Relaxed structures: In3Al4AsSb6

In In3Al4AsSb6, one Al atom in 12 (site 3 of 4) was replaced by Ga or Sn. All runs used one cell of 42 atoms, in which the atoms and the lattice relaxed.

In3Al4AsSb6 (Cm), relaxed in r2SCAN (our DFT code):
{"group": "Cm", "cell": {"a": 7.683, "b": 4.435, "c": 25.513, "beta": 95.76}, "sites": [["Al", "2a", 0.0736, 0.5, 0.7208], ["Al", "2a", 0.213, 0.5, 0.1389], ["Al", "2a", 0.2867, 0, 0.8601], ["Al", "2a", 0.4998, 0.5, 0.9995], ["As", "2a", 0.1058, 0, 0.3172], ["In", "2a", 0.1404, 0, 0.4213], ["In", "2a", 0.3579, 0.5, 0.5739], ["In", "2a", 0.4282, 0, 0.2846], ["Sb", "2a", 0.0386, 0.5, 0.616], ["Sb", "2a", 0.1778, 0.5, 0.0334], ["Sb", "2a", 0.2515, 0, 0.7546], ["Sb", "2a", 0.3211, 0.5, 0.4631], ["Sb", "2a", 0.3909, 0, 0.1725], ["Sb", "2a", 0.4647, 0.5, 0.894]]}

In3Al4AsSb6 (Cm), relaxed in PBEsol (our DFT code):
{"group": "Cm", "cell": {"a": 7.653, "b": 4.416, "c": 25.43, "beta": 95.75}, "sites": [["Al", "2a", 0, 0, 0.0002], ["Al", "2a", 0.2133, 0.5, 0.1397], ["Al", "2a", 0.2869, 0, 0.8608], ["Al", "2a", 0.4263, 0, 0.279], ["As", "2a", 0.3943, 0.5, 0.6833], ["In", "2a", 0.0717, 0.5, 0.7151], ["In", "2a", 0.1423, 0, 0.4265], ["In", "2a", 0.3599, 0.5, 0.5797], ["Sb", "2a", 0.0353, 0, 0.1058], ["Sb", "2a", 0.109, 0.5, 0.8272], ["Sb", "2a", 0.1788, 0, 0.5369], ["Sb", "2a", 0.2484, 0.5, 0.2453], ["Sb", "2a", 0.322, 0, 0.9664], ["Sb", "2a", 0.4613, 0, 0.3841]]}

In3Al4AsSb6 (Cm), relaxed in r2SCAN+D3(BJ)-ATM (our DFT code):
{"group": "Cm", "cell": {"a": 7.651, "b": 4.416, "c": 25.413, "beta": 95.75}, "sites": [["Al", "2a", 0.0736, 0.5, 0.7209], ["Al", "2a", 0.213, 0.5, 0.139], ["Al", "2a", 0.2867, 0, 0.8601], ["Al", "2a", 0.4999, 0.5, 0.9995], ["As", "2a", 0.1058, 0, 0.3171], ["In", "2a", 0.1404, 0, 0.4212], ["In", "2a", 0.3579, 0.5, 0.5739], ["In", "2a", 0.4282, 0, 0.2845], ["Sb", "2a", 0.0387, 0.5, 0.6161], ["Sb", "2a", 0.1779, 0.5, 0.0334], ["Sb", "2a", 0.2516, 0, 0.7547], ["Sb", "2a", 0.3211, 0.5, 0.4632], ["Sb", "2a", 0.3908, 0, 0.1724], ["Sb", "2a", 0.4647, 0.5, 0.8941]]}

In3Al4AsSb6 (started in Cm), relaxed in HSE06 (our DFT code):
{"group": "R3m", "cell": {"a": 4.431, "c": 76.08}, "sites": [["Al", "3a", 0, 0, 0.0002], ["Al", "3a", 0, 0, 0.287], ["Al", "3a", 0, 0, 0.4264], ["Al", "3a", 0, 0, 0.7133], ["As", "3a", 0, 0, 0.8942], ["In", "3a", 0, 0, 0.142], ["In", "3a", 0, 0, 0.5718], ["In", "3a", 0, 0, 0.8595], ["Sb", "3a", 0, 0, 0.0353], ["Sb", "3a", 0, 0, 0.1789], ["Sb", "3a", 0, 0, 0.3222], ["Sb", "3a", 0, 0, 0.4613], ["Sb", "3a", 0, 0, 0.6092], ["Sb", "3a", 0, 0, 0.7485]]}

In3Al4AsSb6 (Cm), relaxed in HSE12+SOC (our DFT code):
{"group": "Cm", "cell": {"a": 7.658, "b": 4.421, "c": 25.435, "beta": 95.76}, "sites": [["Al", "2a", 0.0735, 0.5, 0.7207], ["Al", "2a", 0.213, 0.5, 0.139], ["Al", "2a", 0.2867, 0, 0.86], ["Al", "2a", 0.4998, 0.5, 0.9995], ["As", "2a", 0.1058, 0, 0.3174], ["In", "2a", 0.1405, 0, 0.4215], ["In", "2a", 0.358, 0.5, 0.574], ["In", "2a", 0.4282, 0, 0.2846], ["Sb", "2a", 0.0386, 0.5, 0.6157], ["Sb", "2a", 0.1778, 0.5, 0.0334], ["Sb", "2a", 0.2515, 0, 0.7545], ["Sb", "2a", 0.3211, 0.5, 0.4632], ["Sb", "2a", 0.3909, 0, 0.1726], ["Sb", "2a", 0.4647, 0.5, 0.894]]}

Ga substituting for Al (site 3 of 4) in In3Al4AsSb6 (Cm), 1 in 12, relaxed in r2SCAN (our DFT code):
42
Lattice="6.6513 3.8373 0.0027 6.6517 -3.838 0.0049 -2.2315 -1.2717 -25.3736" pbc="T T T"
Al 2.203 -1.272 -25.359
Al 6.637 -1.272 -25.356
Al 4.42 2.566 -25.358
Sb 2.204 -1.274 -22.684
Sb 6.637 -1.273 -22.682
Sb 4.422 2.565 -22.684
Al -0.01 0.008 -21.822
Al 4.418 0.008 -21.819
Al 8.856 0.002 -21.816
Sb -0.004 0.009 -19.146
Sb 4.417 0.009 -19.144
Sb 8.858 -0.003 -19.141
Al 4.424 -2.553 -18.283
Ga 2.206 1.284 -18.291
Al 6.641 1.284 -18.283
Sb 4.427 -2.554 -15.625
Sb 2.209 1.284 -15.637
Sb 6.643 1.283 -15.625
In 2.208 -1.274 -14.565
In 6.644 -1.277 -14.562
In 4.424 2.561 -14.564
Sb 2.212 -1.274 -11.753
Sb 6.647 -1.276 -11.751
Sb 4.428 2.562 -11.753
In -0.007 0.003 -10.689
In 4.428 0.002 -10.686
In 8.862 0.003 -10.684
As -0.005 0.002 -8.046
As 4.43 0.002 -8.044
As 8.864 0.002 -8.041
In 4.43 -2.557 -7.213
In 2.213 1.281 -7.216
In 6.647 1.281 -7.213
Sb 4.432 -2.558 -4.367
Sb 2.215 1.281 -4.37
Sb 6.649 1.28 -4.367
Al 2.215 -1.278 -3.526
Al 6.65 -1.278 -3.523
Al 4.432 2.56 -3.524
Sb 2.217 -1.279 -0.846
Sb 6.651 -1.279 -0.844
Sb 4.434 2.558 -0.845

Ga substituting for Al (site 3 of 4) in In3Al4AsSb6 (Cm), 1 in 12, relaxed in PBEsol (our DFT code):
42
Lattice="6.6342 3.83 -0.0048 6.6244 -3.8129 -0.0013 -2.1997 -1.2654 -25.2989" pbc="T T T"
Al 2.219 -1.261 -25.292
Al 6.638 -1.254 -25.294
Al 4.434 2.565 -25.295
Sb 2.218 -1.263 -22.62
Sb 6.636 -1.255 -22.622
Sb 4.434 2.564 -22.623
Al 0.011 0.01 -21.763
Al 4.424 0.016 -21.765
Al 8.847 0.017 -21.767
Sb 0.018 0.014 -19.091
Sb 4.417 0.019 -19.094
Sb 8.847 0.008 -19.096
Al 4.422 -2.536 -18.241
Ga 2.217 1.283 -18.245
Al 6.636 1.289 -18.244
Sb 4.424 -2.535 -15.585
Sb 2.219 1.284 -15.599
Sb 6.638 1.289 -15.587
In 2.21 -1.264 -14.515
In 6.632 -1.263 -14.517
In 4.423 2.556 -14.517
Sb 2.219 -1.261 -11.72
Sb 6.64 -1.258 -11.722
Sb 4.433 2.561 -11.723
In 0.003 0.004 -10.636
In 4.423 0.009 -10.638
In 8.842 0.016 -10.64
As 0.007 0.006 -8.014
As 4.427 0.011 -8.016
As 8.846 0.017 -8.019
In 4.421 -2.538 -7.209
In 2.216 1.281 -7.21
In 6.635 1.286 -7.211
Sb 4.42 -2.539 -4.372
Sb 2.216 1.28 -4.373
Sb 6.634 1.286 -4.375
Al 2.21 -1.269 -3.522
Al 6.629 -1.264 -3.524
Al 4.425 2.555 -3.524
Sb 6.629 -1.264 -0.851
Sb 2.209 -1.27 -0.849
Sb 4.424 2.554 -0.85

Ga substituting for Al (site 3 of 4) in In3Al4AsSb6 (Cm), 1 in 12, relaxed in HSE06 (our DFT code):
42
Lattice="6.6461 3.8314 0.0009 6.6479 -3.8346 0.0068 -2.23 -1.2578 -25.3577" pbc="T T T"
Al 2.201 -1.259 -25.336
Al 6.632 -1.26 -25.334
Al 4.416 2.574 -25.338
Sb 2.203 -1.261 -22.663
Sb 6.634 -1.261 -22.66
Sb 4.418 2.572 -22.664
Al -0.011 0.018 -21.807
Al 4.417 0.016 -21.805
Al 8.85 0.013 -21.802
Sb -0.008 0.016 -19.134
Sb 4.418 0.015 -19.131
Sb 8.852 0.009 -19.129
Al 4.421 -2.543 -18.271
Ga 2.205 1.291 -18.28
Al 6.636 1.29 -18.273
Sb 4.424 -2.545 -15.612
Sb 2.207 1.289 -15.621
Sb 6.638 1.288 -15.614
In 2.208 -1.266 -14.559
In 6.64 -1.269 -14.556
In 4.422 2.565 -14.56
Sb 2.209 -1.269 -11.748
Sb 6.641 -1.271 -11.745
Sb 4.424 2.563 -11.749
In -0.007 0.008 -10.692
In 4.425 0.007 -10.69
In 8.856 0.006 -10.687
As -0.005 0.006 -8.049
As 4.427 0.005 -8.046
As 8.858 0.004 -8.044
In 4.427 -2.551 -7.21
In 2.211 1.282 -7.215
In 6.642 1.281 -7.212
Sb 4.429 -2.553 -4.368
Sb 2.213 1.281 -4.373
Sb 6.644 1.28 -4.37
Al 2.214 -1.275 -3.517
Al 6.645 -1.277 -3.515
Al 4.428 2.557 -3.518
Sb 2.215 -1.277 -0.84
Sb 6.647 -1.278 -0.838
Sb 4.43 2.555 -0.841

Ga substituting for Al (site 3 of 4) in In3Al4AsSb6 (Cm), 1 in 12, relaxed in HSE12+SOC (our DFT code):
42
Lattice="6.6218 3.8292 0.0032 6.6195 -3.8253 0.0046 -2.2222 -1.2718 -25.2843" pbc="T T T"
Al 2.191 -1.269 -25.266
Al 6.605 -1.268 -25.264
Al 11.018 -1.267 -25.261
Sb 2.194 -1.272 -22.601
Sb 6.607 -1.271 -22.599
Sb 4.402 2.556 -22.6
Al 6.608 -3.819 -21.733
Al 4.399 0.007 -21.735
Al 8.814 0.006 -21.732
Sb -0.008 0.004 -19.071
Sb 4.4 0.005 -19.069
Sb 8.817 0.001 -19.066
Al 4.402 -2.546 -18.217
Ga 8.816 -2.544 -18.219
Al 6.61 1.282 -18.216
Sb 4.406 -2.548 -15.563
Sb 2.2 1.278 -15.57
Sb 6.613 1.28 -15.563
In 2.198 -1.271 -14.515
In 6.612 -1.271 -14.513
In 11.024 -1.27 -14.51
Sb 2.201 -1.274 -11.712
Sb 6.614 -1.272 -11.71
Sb 4.409 2.554 -11.712
In 6.612 -3.823 -10.655
In 4.407 0.003 -10.657
In 8.82 0.005 -10.654
As -0.005 0.001 -8.021
As 4.409 0.002 -8.018
As 8.823 0.003 -8.016
In 4.408 -2.548 -7.194
In 8.821 -2.547 -7.191
In 6.615 1.28 -7.193
Sb 4.411 -2.551 -4.36
Sb 2.205 1.276 -4.362
Sb 6.618 1.278 -4.359
Al 2.204 -1.273 -3.517
Al 6.618 -1.272 -3.514
Al 11.031 -1.271 -3.509
Sb 2.206 -1.276 -0.845
Sb 6.62 -1.275 -0.842
Sb 4.414 2.552 -0.843

Ga substituting for Al (site 3 of 4) in In3Al4AsSb6 (Cm), 1 in 12, relaxed in rev-vdW-DF2 (CP2K):
42
Lattice="6.7195 3.8796 0.0004 6.7168 -3.8748 0.0012 -2.2427 -1.2906 -25.6841" pbc="T T T"
Al -2.236 -1.289 -25.668
Al 2.242 -1.289 -25.668
Al 6.72 -1.286 -25.667
Sb 2.238 -1.289 -22.965
Sb 6.715 -1.286 -22.964
Sb 4.48 2.59 -22.965
Al 6.717 -3.87 -22.101
Al 4.473 0.006 -22.1
Al 8.955 0.003 -22.102
Sb 6.708 -3.869 -19.401
Sb 4.465 0.009 -19.399
Sb 8.947 0.008 -19.401
Al 4.467 -2.578 -18.54
Ga 8.94 -2.573 -18.522
Al 6.706 1.298 -18.541
Sb 4.465 -2.586 -15.853
Sb 6.707 1.29 -15.853
Sb 8.944 -2.584 -15.834
In 4.471 2.584 -14.75
In 2.224 -1.301 -14.749
In 6.699 -1.293 -14.747
Sb 2.23 -1.297 -11.904
Sb 6.708 -1.294 -11.903
Sb 4.471 2.582 -11.905
In -0.011 -0.006 -10.798
In 4.466 -0.004 -10.797
In 8.946 -0.004 -10.796
As 0.013 0.006 -8.132
As 4.491 0.007 -8.131
As 8.97 0.008 -8.131
In 4.491 -2.578 -7.295
In 2.253 1.299 -7.294
In 6.732 1.301 -7.295
Sb 4.487 -2.581 -4.408
Sb 2.249 1.295 -4.408
Sb 6.728 1.297 -4.408
Al 2.247 -1.29 -3.553
Al 6.726 -1.288 -3.552
Al 4.488 2.588 -3.553
Sb 2.246 -1.29 -0.85
Sb 6.725 -1.288 -0.849
Sb 4.487 2.588 -0.848

Sn substituting for Al (site 3 of 4) in In3Al4AsSb6 (Cm), 1 in 12, relaxed in r2SCAN (our DFT code):
42
Lattice="6.6994 3.8679 -0.0009 6.6999 -3.8688 -0.0005 -2.2305 -1.2877 -25.4013" pbc="T T T"
Sb 2.236 -1.275 -22.737
Sb 6.714 -1.295 -22.738
Sb 4.457 2.574 -22.738
Al -0.013 -0.007 -21.911
Al 4.484 -0.008 -21.912
Al 8.935 0.019 -21.912
Sb -0.146 -0.084 -19.226
Sb 4.618 -0.085 -19.226
Sb 8.935 0.173 -19.227
Sn 2.235 1.291 -18.353
Al 4.47 -2.577 -18.28
Al 6.703 1.291 -18.28
Sb 4.468 -2.578 -15.624
Sb 6.701 1.29 -15.625
Sb 2.233 1.289 -15.509
In 2.235 -1.323 -14.526
In 6.671 -1.271 -14.526
In 4.496 2.596 -14.529
Sb 2.234 -1.297 -11.717
Sb 6.694 -1.286 -11.717
Sb 4.472 2.582 -11.72
In 0.005 0.003 -10.664
In 4.462 0.003 -10.664
In 8.934 -0.006 -10.664
As 0.001 0.001 -8.03
As 4.466 0.002 -8.029
As 8.935 -0.002 -8.029
In 4.468 -2.577 -7.241
In 2.233 1.289 -7.235
In 6.702 1.289 -7.241
Sb 4.467 -2.577 -4.384
Sb 2.231 1.288 -4.38
Sb 6.702 1.288 -4.384
Al 4.467 2.579 -3.56
Al 2.234 -1.29 -3.547
Al 6.699 -1.289 -3.547
Sb 2.234 -1.29 -0.857
Sb 6.7 -1.289 -0.858
Sb 4.467 2.579 -0.876
Al 4.467 0.007 -0.025
Al 8.939 -0.004 -0.026
Al 6.695 3.865 -0.026

Sn substituting for Al (site 3 of 4) in In3Al4AsSb6 (Cm), 1 in 12, relaxed in PBEsol (our DFT code):
42
Lattice="6.671 3.8515 -0.0016 6.6721 -3.8534 -0.0008 -2.2191 -1.2811 -25.2872" pbc="T T T"
Sb 2.228 -1.27 -22.636
Sb 6.686 -1.288 -22.637
Sb 4.441 2.564 -22.638
Al -0.009 -0.005 -21.817
Al 4.466 -0.006 -21.818
Al 8.9 0.017 -21.818
Sb -0.14 -0.081 -19.14
Sb 4.596 -0.082 -19.141
Sb 8.899 0.168 -19.142
Sn 2.227 1.286 -18.27
Al 4.453 -2.566 -18.192
Al 6.677 1.286 -18.193
Sb 4.451 -2.567 -15.545
Sb 6.674 1.285 -15.546
Sb 2.223 1.284 -15.436
In 2.227 -1.317 -14.455
In 6.646 -1.267 -14.456
In 4.476 2.584 -14.46
Sb 2.225 -1.288 -11.661
Sb 6.67 -1.283 -11.662
Sb 4.451 2.57 -11.666
In 0.002 0.001 -10.616
In 4.447 0.002 -10.615
In 8.897 -0.004 -10.616
As 0.001 0.001 -7.991
As 4.448 0.002 -7.99
As 8.898 -0.002 -7.991
In 4.45 -2.566 -7.209
In 2.224 1.284 -7.205
In 6.675 1.284 -7.21
Sb 4.448 -2.566 -4.368
Sb 2.22 1.282 -4.365
Sb 6.674 1.282 -4.369
Al 4.447 2.568 -3.551
Al 2.224 -1.285 -3.536
Al 6.672 -1.284 -3.537
Sb 2.225 -1.284 -0.856
Sb 6.672 -1.284 -0.857
Sb 4.448 2.568 -0.876
Al 4.449 0.007 -0.029
Al 8.902 -0.004 -0.03
Al 6.666 3.849 -0.031

Sn substituting for Al (site 3 of 4) in In3Al4AsSb6 (Cm), 1 in 12, relaxed in r2SCAN+D3(BJ)-ATM (our DFT code):
42
Lattice="6.6707 3.8513 -0.0008 6.6712 -3.8522 -0.0004 -2.2213 -1.2824 -25.2967" pbc="T T T"
Sb 2.226 -1.269 -22.644
Sb 6.685 -1.29 -22.644
Sb 4.438 2.562 -22.645
Al -0.013 -0.007 -21.821
Al 4.465 -0.008 -21.821
Al 8.897 0.018 -21.821
Sb -0.149 -0.086 -19.148
Sb 4.601 -0.087 -19.148
Sb 8.897 0.176 -19.148
Sn 2.225 1.285 -18.285
Al 4.45 -2.567 -18.205
Al 6.674 1.285 -18.205
Sb 4.449 -2.567 -15.561
Sb 6.672 1.284 -15.561
Sb 2.223 1.284 -15.45
In 2.225 -1.317 -14.466
In 6.643 -1.267 -14.466
In 4.476 2.584 -14.469
Sb 2.224 -1.291 -11.669
Sb 6.665 -1.281 -11.67
Sb 4.453 2.571 -11.672
In 0.004 0.002 -10.618
In 4.443 0.003 -10.618
In 8.895 -0.006 -10.618
As 0.001 0.001 -7.994
As 4.447 0.002 -7.993
As 8.897 -0.002 -7.993
In 4.449 -2.566 -7.21
In 2.223 1.283 -7.205
In 6.673 1.284 -7.211
Sb 4.448 -2.566 -4.365
Sb 2.221 1.282 -4.361
Sb 6.673 1.282 -4.365
Al 2.224 -1.285 -3.532
Al 6.671 -1.284 -3.532
Al 4.447 2.568 -3.546
Sb 2.224 -1.284 -0.853
Sb 6.671 -1.284 -0.854
Sb 4.448 2.568 -0.873
Al 4.448 0.007 -0.026
Al 8.901 -0.004 -0.026
Al 6.666 3.848 -0.026

Sn substituting for Al (site 3 of 4) in In3Al4AsSb6 (Cm), 1 in 12, relaxed in HSE06 (our DFT code):
42
Lattice="6.6831 3.8585 -0.0001 6.6873 -3.8657 -0.0001 -2.2274 -1.2859 -25.4026" pbc="T T T"
Sb 2.23 -1.275 -22.738
Sb 6.698 -1.297 -22.738
Sb 4.445 2.566 -22.734
Al -0.014 -0.008 -21.901
Al 4.474 -0.012 -21.899
Al 8.914 0.015 -21.899
Sb -0.145 -0.084 -19.225
Sb 4.607 -0.093 -19.222
Sb 8.91 0.17 -19.222
Sn 2.233 1.289 -18.351
Al 4.462 -2.579 -18.285
Al 6.685 1.288 -18.285
Sb 4.457 -2.578 -15.627
Sb 6.683 1.284 -15.627
Sb 2.226 1.285 -15.507
In 2.229 -1.322 -14.534
In 6.657 -1.274 -14.534
In 4.484 2.589 -14.534
Sb 2.227 -1.296 -11.725
Sb 6.679 -1.289 -11.725
Sb 4.46 2.575 -11.726
In 0.003 0.002 -10.674
In 4.453 0 -10.674
In 8.913 -0.009 -10.674
As 0 0 -8.036
As 4.454 -0.001 -8.037
As 8.913 -0.008 -8.037
In 4.458 -2.576 -7.239
In 2.226 1.285 -7.233
In 6.685 1.283 -7.239
Sb 4.458 -2.575 -4.384
Sb 2.226 1.285 -4.38
Sb 6.686 1.282 -4.384
Al 4.457 2.573 -3.553
Al 2.229 -1.289 -3.54
Al 6.686 -1.291 -3.54
Sb 2.228 -1.289 -0.855
Sb 6.685 -1.292 -0.855
Sb 4.455 2.572 -0.873
Al 4.457 0.005 -0.019
Al 8.92 -0.008 -0.019
Al 6.677 3.855 -0.017

Sn substituting for Al (site 3 of 4) in In3Al4AsSb6 (Cm), 1 in 12, relaxed in rev-vdW-DF2 (CP2K):
42
Lattice="6.7646 3.9056 -0.0021 6.7663 -3.9084 -0.001 -2.2489 -1.2984 -25.6844" pbc="T T T"
Sb 2.261 -1.287 -23
Sb 6.782 -1.307 -23.001
Sb 4.504 2.6 -23.002
Al -0.01 -0.006 -22.17
Al 4.531 -0.007 -22.171
Al 9.026 0.019 -22.172
Sb -0.151 -0.087 -19.463
Sb 4.67 -0.089 -19.464
Sb 9.024 0.18 -19.465
Sn 2.259 1.304 -18.556
Al 4.516 -2.603 -18.504
Al 6.77 1.304 -18.505
Sb 4.512 -2.603 -15.824
Sb 6.768 1.301 -15.825
Sb 2.257 1.303 -15.67
In 2.257 -1.343 -14.693
In 6.731 -1.282 -14.694
In 4.551 2.628 -14.696
Sb 4.509 2.603 -11.852
Sb 2.249 -1.312 -11.848
Sb 6.755 -1.304 -11.849
In -0.002 -0.001 -10.778
In 4.501 -0.002 -10.778
In 9.015 -0.009 -10.78
As 0.01 0.006 -8.109
As 4.518 0.007 -8.109
As 9.031 0.001 -8.11
In 4.522 -2.597 -7.304
In 2.264 1.307 -7.295
In 6.778 1.307 -7.305
Sb 4.512 -2.602 -4.413
Sb 2.253 1.301 -4.407
Sb 6.769 1.3 -4.414
Al 2.257 -1.303 -3.572
Al 6.766 -1.303 -3.573
Al 4.511 2.605 -3.587
Sb 2.256 -1.303 -0.862
Sb 6.766 -1.303 -0.863
Sb 4.511 2.605 -0.883
Al 4.511 0.007 -0.025
Al 9.028 -0.005 -0.027
Al 6.76 3.903 -0.027
